Tm2NiAl6Si4 (R-3m)

The starting structure is that of Tb2PtAl6Si4 (R-3m), with Tb replaced by Tm, and Pt replaced by Ni.

VASP relaxed the atoms and the lattice in PBE, with PBE PAW potentials (Al, Si, Ni_pv, Tm_3), a 520 eV cutoff, Gaussian smearing of 0.1 eV and 7×7×7 k-points along the computed cell's own vectors. The spins are collinear and spin–orbit coupling is left out, so no moment has an orbital part. An atom's moment is the part within a sphere round it, so the atoms' moments needn't add up to the cell's.

Computing times, on virtual CPUs of a shared Intel Xeon server
Method | k-points | Work | Runs | Total CPU time
PBE (VASP) | 7×7×7 | 1 cell of 13 atoms, relaxed | 8 | 9.1 h
A total includes any relaxation, mostly from another method's geometry, and further runs for band edges, spin states, other properties or references, whose cells and meshes can differ.

The 4f electrons of Tm are frozen in the core, as in Tm³⁺, so no computed moment includes theirs. By Hund's rules the free ion has 7 μB, from spin and orbit together, and a crystal's field can lower that. The PBE formation energy is against the pure elements, each relaxed by the same method, and has no fitted corrections. In a test on known compounds, such values lay typically 0.05 eV per atom from measured enthalpies, and over 0.18 in one case of ten. It doesn't show whether the crystal is stable against other compounds.

Property | Method and value
Net spin moment of the 13-atom cell, without the 4f electrons of Tm | PBE gives 0.00 μB
Formation energy | PBE gives −0.403 eV/atom
Volume | PBE gives 18.68 Å³ per atom

In PBE the state given has no atom with a moment of 0.1 μB or more, and no gap or one of under 0.1 eV. Its spins started with sizes of 1.5 μB on Ni. The crystal was first relaxed from a start with parallel spins, and two other patterns of signs were then tried at that geometry. Both ended with much the same moments as the first. An order that wasn't tried may lie lower. The relaxation kept the symmetry of the atoms and their starting spins. Any distortions of under 0.02 Å were then averaged out.

The crystal is trigonal, R-3m (No. 166, hexagonal axes), with a = 4.100 Å, c = 50.025 Å. These and the sites are of the conventional cell, and the computed one has 13 atoms.

Element | Site | Position | Spin moment in PBE, without the 4f electrons of Tm (μB)
Al | 6c | 0, 0, 0.0481 | 0.00
Al | 6c | 0, 0, 0.1851 | 0.00
Al | 6c | 0, 0, 0.3196 | 0.00
Si | 6c | 0, 0, 0.2665 | 0.00
Si | 6c | 0, 0, 0.1339 | 0.00
Ni | 3a | 0, 0, 0 | 0.00
Tm | 6c | 0, 0, 0.4329 | 0.00